Relaxed structures: C4H4N8

In C4H4N8, every N atom was replaced by P or As. Each began in the structure of C4H4N8, and the atoms and the lattice relaxed within its symmetry.

C4H4N8 (P21/c), relaxed in rVV10:
{"group": "P2_1/c", "cell": {"a": 7.427, "b": 5.251, "c": 9.268, "beta": 116.06}, "sites": [["C", "4e", 0.1558, 0.2232, 0.6556], ["C", "4e", 0.278, 0.214, 0.5795], ["H", "4e", 0.0731, 0.073, 0.6804], ["H", "4e", 0.3242, 0.0619, 0.5246], ["N", "4e", 0.1478, 0.0294, 0.2031], ["N", "4e", 0.2583, 0.6175, 0.6608], ["N", "4e", 0.3386, 0.0381, 0.0841], ["N", "4e", 0.4626, 0.5795, 0.5302]]}

C4H4P8 (P21/c), relaxed in rVV10:
{"group": "P2_1/c", "cell": {"a": 7.058, "b": 6.363, "c": 12.532, "beta": 111.22}, "sites": [["C", "4e", 0.2468, 0.1753, 0.5947], ["C", "4e", 0.2579, 0.0607, 0.6878], ["H", "4e", 0.2463, 0.0982, 0.5167], ["H", "4e", 0.2671, 0.6107, 0.188], ["P", "4e", 0.2136, 0.0445, 0.0959], ["P", "4e", 0.235, 0.5152, 0.7693], ["P", "4e", 0.2397, 0.1832, 0.813], ["P", "4e", 0.4491, 0.6345, 0.5421]]}
